Tetragonal Li2TiWO6 from first principles

This crystal was derived from Li2SnWO6 (P4/m; itself made from NaTaO3 by substitution) by replacing Sn by Ti.

How was it computed?
The geometry is from PBEsol (420 eV cutoff) under symmetry constraints. Values from the machine-learned potential PET-MAD-S 1.6 and r2SCAN follow a separate relaxation.

Computing times, on virtual CPUs of a shared Intel Xeon (Granite Rapids) server
Method | k-points | One run
PBEsol | 5×5×7 | 28 s on 1 CPU
r2SCAN | 5×5×7 | 16 s on 1 CPU
PET-MAD-S 1.6 | n/a | under 1 s on 1 CPU
One run is the wall time to compute the 10-atom cell from scratch, at fixed geometry with those k-points, plus any analysis of its bands, orbitals and charges, which differs between methods.

A machine-learned potential finds that this structure, once disturbed, distorts and gains at least 69 meV per atom. Spin-orbit coupling is left out of the properties listed below, though the crystal holds W.

What does the calculation predict?
Property | PBEsol | PET-MAD-S 1.6 | r2SCAN
Band gap (eV) | 1.56 | n/a | 1.95
Formation energy (eV/atom) | −2.436 | n/a | −2.566
Volume per atom (Å³) | 10.51 | 10.58 | 10.56
Bulk modulus (GPa) | 158 | 152 | n/a
Harmonic-mean electron mass (m_e) | n/a | n/a | 0.517
Shear modulus (GPa) | 105 | 97 | n/a

In PBEsol the gap is indirect; the valence edge is mainly O p; the conduction edge is mainly Ti d and W d.

What is known of its stability?
At 0 K, PBEsol finds it unstable, with imaginary vibration at the zone centre (down to 214i cm⁻¹).

Where are the atoms?
data_Li2TiWO6
_symmetry_space_group_name_H-M 'P4/m'
_symmetry_Int_Tables_number 83
_cell_length_a 5.25
_cell_length_b 5.25
_cell_length_c 3.813
_cell_angle_alpha 90
_cell_angle_beta 90
_cell_angle_gamma 90
loop_
_atom_site_label
_atom_site_fract_x
_atom_site_fract_y
_atom_site_fract_z
Li1 0 0.5 0.5
O1 0.1831 0.327 0
O2 0 0 0.5
O3 0.5 0.5 0.5
Ti1 0 0 0
W1 0.5 0.5 0